Relaxed structures: Nb3V2CN4

One point defect at a time was put into Nb3V2CN4: N vacancy (site 2 of 4); Nb-on-V antisite (next to 3 C and 3 N); Nb vacancy (site 3 of 3). The perfect cell has 40 atoms. Its lattice was held, and the atoms relaxed.

Nb3V2CN4 (P3m1), relaxed in r2SCAN:
{"group": "P3m1", "cell": {"a": 2.897, "c": 13.893}, "sites": [["C", "1c", "2/3", "1/3", 0.1857], ["N", "1c", "2/3", "1/3", 0.3983], ["N", "1c", "2/3", "1/3", 0.6047], ["N", "1c", "2/3", "1/3", 0.8124], ["N", "1c", "2/3", "1/3", 0.997], ["Nb", "1a", 0, 0, 0.2911], ["Nb", "1a", 0, 0, 0.5004], ["Nb", "1a", 0, 0, 0.7088], ["V", "1a", 0, 0, 0.0947], ["V", "1a", 0, 0, 0.9068]]}

A neutral N vacancy (site 2 of 4) in Nb3V2CN4 (P3m1), 40-atom cell, relaxed in r2SCAN:
{"group": "P3m1", "cell": {"a": 5.794, "c": 13.893}, "sites": [["C", "1a", 0, 0, 0.8152], ["C", "3d", 0.0001, 0.5001, 0.8141], ["N", "1a", 0, 0, 0.01], ["N", "1a", 0, 0, 0.395], ["N", "1a", 0, 0, 0.6019], ["N", "3d", 0.0002, 0.5001, 0.6014], ["N", "3d", 0.0008, 0.5004, 0.3951], ["N", "3d", 0.0016, 0.5008, 0.0019], ["N", "3d", 0.0017, 0.5009, 0.188], ["Nb", "1c", "2/3", "1/3", 0.2906], ["Nb", "1c", "2/3", "1/3", 0.5003], ["Nb", "1c", "2/3", "1/3", 0.7088], ["Nb", "3d", 0.1664, 0.3329, 0.4999], ["Nb", "3d", 0.1666, 0.3331, 0.7091], ["Nb", "3d", 0.1673, 0.3345, 0.2923], ["V", "1c", "2/3", "1/3", 0.0932], ["V", "1c", "2/3", "1/3", 0.9039], ["V", "3d", 0.1668, 0.3335, 0.9051], ["V", "3d", 0.1721, 0.3442, 0.0909]]}

A neutral N vacancy (site 2 of 4) in Nb3V2CN4 (P3m1), 40-atom cell, relaxed in PBEsol:
{"group": "P3m1", "cell": {"a": 5.755, "c": 13.817}, "sites": [["C", "1a", 0, 0, 0.8147], ["C", "3d", 0.0001, 0.5, 0.8139], ["N", "1a", 0, 0, 0.0092], ["N", "1a", 0, 0, 0.3949], ["N", "1a", 0, 0, 0.6019], ["N", "3d", 0.0003, 0.5001, 0.6015], ["N", "3d", 0.0011, 0.5005, 0.3952], ["N", "3d", 0.0013, 0.5006, 0.1879], ["N", "3d", 0.0017, 0.5008, 0.0015], ["Nb", "1c", "2/3", "1/3", 0.2908], ["Nb", "1c", "2/3", "1/3", 0.5002], ["Nb", "1c", "2/3", "1/3", 0.7086], ["Nb", "3d", 0.1664, 0.3329, 0.4998], ["Nb", "3d", 0.1666, 0.3332, 0.7089], ["Nb", "3d", 0.1672, 0.3343, 0.2922], ["V", "1c", "2/3", "1/3", 0.0933], ["V", "1c", "2/3", "1/3", 0.9046], ["V", "3d", 0.1666, 0.3332, 0.9058], ["V", "3d", 0.1716, 0.3432, 0.0914]]}

A neutral Nb-on-V antisite (next to 3 C and 3 N) in Nb3V2CN4 (P3m1), 40-atom cell, relaxed in r2SCAN:
{"group": "P3m1", "cell": {"a": 5.794, "c": 13.893}, "sites": [["C", "1b", "1/3", "2/3", 0.8139], ["C", "3d", 0.3398, 0.1699, 0.8109], ["N", "1b", "1/3", "2/3", 0.0034], ["N", "1b", "1/3", "2/3", 0.1883], ["N", "1b", "1/3", "2/3", 0.3953], ["N", "1b", "1/3", "2/3", 0.6005], ["N", "3d", 0.3335, 0.1667, 0.3954], ["N", "3d", 0.3338, 0.1669, 0.189], ["N", "3d", 0.3342, 0.1671, 0.6006], ["N", "3d", 0.3392, 0.1696, 0.0056], ["Nb", "1a", 0, 0, 0.2921], ["Nb", "1a", 0, 0, 0.4991], ["Nb", "1a", 0, 0, 0.7058], ["Nb", "1a", 0, 0, 0.9064], ["Nb", "3d", 0.0001, 0.5001, 0.4991], ["Nb", "3d", 0.0001, 0.5001, 0.2917], ["Nb", "3d", 0.5002, 0.0004, 0.7077], ["V", "1a", 0, 0, 0.0973], ["V", "3d", 0.0003, 0.5001, 0.9049], ["V", "3d", 0.5002, 0.0004, 0.0944]]}

A neutral Nb-on-V antisite (next to 3 C and 3 N) in Nb3V2CN4 (P3m1), 40-atom cell, relaxed in PBEsol:
{"group": "P3m1", "cell": {"a": 5.755, "c": 13.817}, "sites": [["C", "1b", "1/3", "2/3", 0.8137], ["C", "3d", 0.3404, 0.1702, 0.8107], ["N", "1b", "1/3", "2/3", 0.0031], ["N", "1b", "1/3", "2/3", 0.1883], ["N", "1b", "1/3", "2/3", 0.3953], ["N", "1b", "1/3", "2/3", 0.6004], ["N", "3d", 0.3334, 0.1667, 0.3954], ["N", "3d", 0.3338, 0.1669, 0.1889], ["N", "3d", 0.3343, 0.1671, 0.6006], ["N", "3d", 0.3397, 0.1699, 0.0055], ["Nb", "1a", 0, 0, 0.2921], ["Nb", "1a", 0, 0, 0.499], ["Nb", "1a", 0, 0, 0.7056], ["Nb", "1a", 0, 0, 0.9065], ["Nb", "3d", 0.0001, 0.5001, 0.4991], ["Nb", "3d", 0.0001, 0.5001, 0.2918], ["Nb", "3d", 0.5001, 0.0002, 0.7074], ["V", "1a", 0, 0, 0.0973], ["V", "3d", 0.5001, 0.0002, 0.9056], ["V", "3d", 0.5002, 0.0005, 0.0947]]}

A neutral Nb vacancy (site 3 of 3) in Nb3V2CN4 (P3m1), 40-atom cell, relaxed in r2SCAN:
{"group": "P3m1", "cell": {"a": 5.794, "c": 13.893}, "sites": [["C", "1b", "1/3", "2/3", 0.8105], ["C", "3d", 0.3564, 0.1782, 0.8165], ["N", "1b", "1/3", "2/3", 0.0044], ["N", "1b", "1/3", "2/3", 0.1875], ["N", "1b", "1/3", "2/3", 0.3947], ["N", "1b", "1/3", "2/3", 0.6037], ["N", "3d", 0.3316, 0.1658, 0.0013], ["N", "3d", 0.3321, 0.166, 0.397], ["N", "3d", 0.3321, 0.1661, 0.1875], ["N", "3d", 0.3489, 0.1744, 0.601], ["Nb", "1a", 0, 0, 0.293], ["Nb", "1a", 0, 0, 0.5089], ["Nb", "3d", 0.0001, 0.5, 0.2919], ["Nb", "3d", 0.5008, 0.0016, 0.5004], ["Nb", "3d", 0.5065, 0.013, 0.708], ["V", "1a", 0, 0, 0.0913], ["V", "1a", 0, 0, 0.8954], ["V", "3d", 0.0003, 0.5002, 0.0929], ["V", "3d", 0.0046, 0.5023, 0.9042]]}

A neutral Nb vacancy (site 3 of 3) in Nb3V2CN4 (P3m1), 40-atom cell, relaxed in PBEsol:
{"group": "P3m1", "cell": {"a": 5.755, "c": 13.817}, "sites": [["C", "1b", "1/3", "2/3", 0.8109], ["C", "3d", 0.3574, 0.1787, 0.8161], ["N", "1b", "1/3", "2/3", 0.0044], ["N", "1b", "1/3", "2/3", 0.1875], ["N", "1b", "1/3", "2/3", 0.3945], ["N", "1b", "1/3", "2/3", 0.6032], ["N", "3d", 0.3314, 0.1657, 0.0012], ["N", "3d", 0.3319, 0.1659, 0.3969], ["N", "3d", 0.3321, 0.166, 0.1874], ["N", "3d", 0.3486, 0.1743, 0.6006], ["Nb", "1a", 0, 0, 0.293], ["Nb", "1a", 0, 0, 0.5085], ["Nb", "3d", 0, 0.5, 0.2919], ["Nb", "3d", 0.5008, 0.0015, 0.5004], ["Nb", "3d", 0.5057, 0.0115, 0.7079], ["V", "1a", 0, 0, 0.0917], ["V", "1a", 0, 0, 0.8967], ["V", "3d", 0.0004, 0.5002, 0.0932], ["V", "3d", 0.0028, 0.5014, 0.9048]]}
